Orthorhombic Ca2GeO4 from first principles

This crystal was derived from Sr2GeO4 (Fddd) by replacing Sr by Ca.

Method
We optimised the atoms and lattice with plane-wave r2SCAN in our DFT code, keeping the symmetry. We then ran the hybrid HSE06 (our DFT code) on the result.

Computing times, on virtual CPUs of a shared AMD EPYC server
Method | k-points | One run
r2SCAN (our DFT code) | 5×5×5 | 48 s on 1 CPU
r2SCAN+D3(BJ) (our DFT code) | 5×5×5 | 21 s on 1 CPU
TASK (GPAW) | 5×5×5 | not given
HISS (our DFT code) | 3×3×3 | 73 s on 1 CPU
HSE06 (our DFT code) | 3×3×3 | 65 s on 1 CPU
HSE06+BSE (VASP) | 5×5×5 | not given
One run is the wall time to compute the 14-atom cell from scratch, at fixed geometry with those k-points, plus any analysis of its bands, orbitals and charges, which differs between methods. The time of a method with +BSE in its name includes its semilocal bands and screening, but not the run whose gap it borrows.

For the thermal conductivity, force constants were fitted to randomly displaced supercells, with k-meshes of their own, for the phonons' Boltzmann equation with three-phonon, four-phonon and isotope scattering. The crystal is perfect, ordered and at its 0 K volume, and conduction and scattering by electrons are left out. With r2SCAN or PBEsol, half of about 90 measured crystals came within a fifth and nine in ten within a factor of 2, not counting the softest and most anharmonic, for which no value is given. Heat that tunnels between modes is added, by Wigner's formula. A learned potential lacks long-range dipole forces, and is typically 10 to 25% from DFT.

Structure
The crystal is orthorhombic (Fddd). Its primitive cell in fractional coordinates:
a, b, c = 7.937, 6.886, 5.956 Å; α, β, γ = 75.96°, 57.32°, 46.72°
O 0.2979 0.8461 0.478
O 0.9521 0.4039 0.772
O 0.8461 0.2979 0.3781
O 0.4039 0.9521 0.8719
O 0.3781 0.478 0.8461
O 0.8719 0.772 0.4039
O 0.478 0.3781 0.2979
O 0.772 0.8719 0.9521
Ge 0.75 0.75 0.75
Ge 0.5 0.5 0.5
Ca 0.062 0.438 0.062
Ca 0.188 0.812 0.188
Ca 0.438 0.062 0.438
Ca 0.812 0.188 0.812

Properties
Property | r2SCAN | HSE06
Band gap (eV) | 4.32 | 5.40
Formation energy (eV/atom) | −2.778 | n/a
Volume per atom (Å³) | 13.93 | n/a
Mean lattice thermal conductivity at 300 K (W/(m K)) | 7.39 | n/a

In r2SCAN the gap is indirect; the valence edge is mainly O p. The machine-learned potential PET-OMat-S disagrees on the mean lattice thermal conductivity at 300 K, giving 5.45 W/(m K). Excitons were added by the Bethe-Salpeter equation (HSE06+BSE, in VASP), on PBEsol bands moved rigidly to the gap of HSE06. The equation's k-mesh and limited bands can put its refractive index 5% off, or 10% near the absorption edge. HSE06's gap is often 1 to 3 eV too narrow in a wide-gap crystal, and about 1 eV in a thin film, which puts the excitons too low by as much, and an index up to 15% too high. In HSE06+BSE, the mean refractive index at 589 nm is 1.85.

Experiment
A sample of this composition has been made, with a cell that fits I41/acd (Chen et al., 2019).

Stability
At 0 K, r2SCAN finds no imaginary vibration at the zone centre.